As4SO3 (P1)

As4SO3 was derived from AsS (C2/m) by replacing 75% of the S by O in an ordered pattern.

How was it computed?
Our DFT code relaxed the cell in rVV10, with our DFT code's soft PAW datasets, plane waves to 420 eV, Gaussian smearing of 0.1 eV. That geometry also served for the hybrid HSE06+D3(BJ) (VASP). A copy was also relaxed with r2SCAN+D3(BJ) (our DFT code).

Computing times, on virtual CPUs of a shared AMD EPYC server
Method | k-points | One run
rVV10 (our DFT code) | 7×7×6 | 2.4 min on 1 CPU
r2SCAN+D3(BJ) (our DFT code) | 7×7×6 | 1.8 min on 1 CPU
HSE06+D3(BJ) (VASP) | 6×6×6 | not given
One run is the wall time to compute the 8-atom cell from scratch, at fixed geometry with those k-points, plus any analysis of its bands, orbitals and charges, which differs between methods. HSE06+D3(BJ) (VASP) takes its exact exchange from every second k-point along each axis.

An atom moved by 0.8 Å as the cell relaxed, so its bonds may not be those that it was built with. The HSE06+D3(BJ) k-mesh misses a band edge, which was reached by a step of 0.12 eV along the rVV10 bands. The formation energy's elemental references include the S8 molecule. The geometry comes from the rVV10 functional, which tends to make lattice constants too large, by up to about 3%.

What does the calculation predict?
Property | rVV10 | HSE06+D3(BJ) | r2SCAN+D3(BJ)
Band gap (eV) | 0.21 | 1.05 | 0.62
Formation energy (eV/atom) | −0.579 | n/a | −0.532
Volume per atom (Å³) | 19.21 | n/a | 18.72
Bulk modulus (GPa) | 26 | n/a | 25
Harmonic-mean electron mass (m_e) | n/a | n/a | 0.554
Harmonic-mean hole mass (m_e) | n/a | n/a | 0.74
Shear modulus (GPa) | 11 | n/a | 14

What is known of its stability?
At 0 K, rVV10 finds no imaginary vibration at the zone centre.

Where are the atoms?
The crystal is triclinic (P1). Its primitive cell in extended XYZ format, in Å:
8
Lattice="-0.3861 -3.0172 4.223 0.4587 -3.0149 -4.2159 6.0333 1.44 -0.1155" pbc="T T T"
O 4.44 -3.064 -2.747
O 4.313 -3.085 1.375
O 1.693 -1.538 2.346
S 1.956 -1.515 -1.003
As 1.606 -3 -2.776
As 0.769 -3.019 1.681
As 5.251 -1.581 -1.847
As 4.395 -1.565 2.537